Relaxed structures: TaSe2

Biaxial strain was applied to a sheet of TaSe2 in its plane. Positive strain is tensile. Only the atoms relaxed in the strained cells.

A sheet of TaSe2, -1.2% biaxial strain in its plane, relaxed in PBE (VASP):
3
Lattice="3.4313 0 0 -1.7156 2.9716 0 0 0 16.3652" pbc="T T F"
Se 1.716 0.991 6.492
Ta 0 1.981 8.183
Se 1.716 0.991 9.873

A sheet of TaSe2, -1.2% biaxial strain in its plane, relaxed in r2SCAN (GPAW):
3
Lattice="3.4267 0 0 -1.7134 2.9676 0 0 0 16.3652" pbc="T T F"
Se 1.713 0.989 6.512
Ta 0 1.978 8.183
Se 1.713 0.989 9.853

A sheet of TaSe2, +1.2% biaxial strain in its plane, relaxed in PBE (VASP):
3
Lattice="3.5146 0 0 -1.7573 3.0438 0 0 0 16.3652" pbc="T T F"
Se 1.757 1.015 6.518
Ta 0 2.029 8.183
Se 1.757 1.015 9.847

A sheet of TaSe2, +1.2% biaxial strain in its plane, relaxed in r2SCAN (GPAW):
3
Lattice="3.51 0 0 -1.755 3.0397 0 0 0 16.3652" pbc="T T F"
Se 1.755 1.013 6.537
Ta 0 2.026 8.183
Se 1.755 1.013 9.828

A sheet of TaSe2, +2.4% biaxial strain in its plane, relaxed in PBE (VASP):
3
Lattice="3.5563 0 0 -1.7782 3.0799 0 0 0 16.3652" pbc="T T F"
Se 1.778 1.027 6.531
Ta 0 2.053 8.183
Se 1.778 1.027 9.834

A sheet of TaSe2, +2.4% biaxial strain in its plane, relaxed in r2SCAN (GPAW):
3
Lattice="3.5516 0 0 -1.7758 3.0758 0 0 0 16.3652" pbc="T T F"
Se 1.776 1.025 6.549
Ta 0 2.051 8.183
Se 1.776 1.025 9.816
